Relaxed structures: CaV2O6

In CaV2O6, one V atom in 6 was replaced by Ti, Nb or W. All runs used one cell of 27 atoms, in which the atoms and the lattice relaxed.

CaV2O6 (C2/m), relaxed in PBEsol:
{"group": "C2/m", "cell": {"a": 10.636, "b": 3.614, "c": 7.162, "beta": 100.99}, "sites": [["Ca", "2a", 0, 0, 0], ["O", "4i", 0.12, 0.5, 0.1445], ["O", "4i", 0.1225, 0, 0.7656], ["O", "4i", 0.2372, 0, 0.3965], ["V", "4i", 0.2479, 0.5, 0.3229]]}

Ti substituting for V in CaV2O6 (C2/m), 1 in 6, spin-polarized, relaxed in PBEsol:
27
Lattice="1.604 0 -7.0257 5.3277 -5.4475 0.1696 -5.3277 -5.4475 -0.1696" pbc="T T T"
Ca 6.87 -5.448 -6.81
O 2.64 -9.079 -5.959
O 2.691 -5.448 -6.003
O 2.64 -1.816 -5.959
O -0.085 -7.294 -5.449
O -0.085 -3.601 -5.449
O 5.265 -5.448 -5.183
V -1.597 -7.265 -4.85
V -1.597 -3.63 -4.85
V 3.721 -5.448 -4.676
O -1.802 -5.448 -4.383
O 3.47 -7.253 -4.184
O 3.47 -3.642 -4.184
O -1.864 -7.303 -2.888
O -1.864 -3.592 -2.888
O 3.43 -5.448 -2.718
Ti -2.114 -5.448 -2.369
V 3.205 -7.255 -2.203
V 3.205 -3.64 -2.203
O 1.68 -7.255 -1.635
O -3.672 -5.448 -1.588
O 1.68 -3.64 -1.635
O -1.057 -9.093 -1.071
O -1.057 -1.802 -1.071
O -1.039 -5.448 -0.947
Ca 0.024 -7.278 -0.006
Ca 0.024 -3.617 -0.006

Nb substituting for V in CaV2O6 (C2/m), 1 in 6, relaxed in PBEsol:
27
Lattice="1.5988 0 -7.0535 5.3486 -5.4638 0.179 -5.3486 -5.4638 -0.179" pbc="T T T"
Ca 1.632 -7.281 -7.046
Ca 1.632 -3.647 -7.046
Ca 6.905 -5.464 -6.846
O 2.643 -9.099 -5.976
O 2.678 -5.464 -5.991
O 2.643 -1.828 -5.976
O -0.104 -7.342 -5.481
O -0.104 -3.586 -5.481
O 5.26 -5.464 -5.244
V -1.612 -7.306 -4.885
V -1.612 -3.621 -4.885
V 3.734 -5.464 -4.688
O -1.8 -5.464 -4.399
O 3.487 -7.269 -4.184
O 3.487 -3.659 -4.184
O -1.886 -7.334 -2.91
O -1.886 -3.593 -2.91
O 3.472 -5.464 -2.709
Nb -2.171 -5.464 -2.33
V 3.23 -7.255 -2.196
V 3.23 -3.673 -2.196
O -3.83 -5.464 -1.738
O 1.71 -7.26 -1.62
O 1.71 -3.667 -1.62
O -1.053 -9.096 -1.079
O -1.053 -1.832 -1.079
O -1.011 -5.464 -0.926

W substituting for V in CaV2O6 (C2/m), 1 in 6, spin-polarized, relaxed in PBEsol:
27
Lattice="1.6596 0 -6.9778 5.2273 -5.496 0.1031 -5.2273 -5.496 -0.1031" pbc="T T T"
Ca 1.726 -7.361 -6.922
Ca 6.798 -5.496 -6.855
Ca 1.726 -3.631 -6.922
O 2.788 -9.205 -6.036
O 2.793 -5.496 -6.013
O 2.788 -1.787 -6.036
O 0.143 -7.387 -5.252
O 0.143 -3.605 -5.252
O 5.35 -5.496 -5.082
V -1.42 -7.365 -4.797
V -1.42 -3.627 -4.797
V 3.779 -5.496 -4.645
O -1.628 -5.496 -4.272
O 3.501 -7.33 -4.158
O 3.501 -3.662 -4.158
O -1.899 -7.318 -2.827
O -1.899 -3.674 -2.827
O 3.359 -5.496 -2.697
W -2.14 -5.496 -2.344
V 3.091 -7.285 -2.226
V 3.091 -3.707 -2.226
O -3.802 -5.496 -1.842
O 1.536 -7.309 -1.74
O 1.536 -3.683 -1.74
O -1.108 -9.123 -0.996
O -1.108 -1.869 -0.996
O -1.101 -5.496 -0.907
